LiNaPb2Br6 (R3)

This crystal was modelled from LiAgPb2Cl6 (R3) by replacing Ag by Na, then replacing Cl by Br.

VASP relaxed the cell in HSE06, with PBE PAW potentials (Li_sv, Na_pv, Br, Pb_d), a 520 eV cutoff, Gaussian smearing of 0.02 eV, 25% exact exchange screened at 0.2 1/Å, and energies, forces and stresses corrected to twice the k-points along each axis by r2SCAN's change. A copy was also relaxed with r2SCAN (VASP).

Computing times, on virtual CPUs of a shared Intel Xeon server
Method | k-points | One run
HSE06 (VASP) | 2×2×2 | not given
r2SCAN (VASP) | 5×5×5 | not given
TASK (GPAW) | 5×5×5 | 13 min on 2 CPUs
DD-RSH-CAM (VASP) | 3×3×3 | not given
One run is the wall time to compute the 10-atom cell from scratch, at fixed geometry with those k-points, plus any analysis of its bands, orbitals and charges, which differs between methods. One run of DD-RSH-CAM (VASP) leaves out the run for its permittivity. Semilocal runs correct the energies, forces and stresses of HSE06 (VASP) for a coarse k-mesh, and a single run's time leaves them out.

Spin-orbit coupling is left out of the properties listed below, though the crystal holds Pb. The formation energy's elemental references include the Br2 molecule. The HSE06 k-mesh is coarse, which can put its gap about 0.05 eV off.

The crystal is trigonal (R3). Its primitive cell in JSON:
{"lattice_angstrom": [[3.7315, 2.1544, 6.6646], [-3.7315, 2.1544, 6.6646], [0.0, -4.3088, 6.6646]], "species": ["Li", "Br", "Br", "Br", "Br", "Br", "Br", "Na", "Pb", "Pb"], "fractional": [[0.9962, 0.9962, 0.9962], [0.1101, 0.3614, 0.7293], [0.3614, 0.7293, 0.1101], [0.7293, 0.1101, 0.3614], [0.8818, 0.6226, 0.2084], [0.6226, 0.2084, 0.8818], [0.2084, 0.8818, 0.6226], [0.4992, 0.4992, 0.4992], [0.8023, 0.8023, 0.8023], [0.3047, 0.3047, 0.3047]]}

At 0 K, the machine-learned potential PET-OMat-S+D3(BJ) finds no imaginary vibration in a supercell of 80 atoms.

Method | Band gap (eV) | Formation energy (eV/atom) | Volume per atom (Å³)
HSE06 | 3.95 | −1.318 | 32.15
r2SCAN | 3.61 | −1.453 | 31.46

In HSE06 the gap is indirect; the valence edge is mainly Br p and Pb s; the conduction edge is mainly Pb p.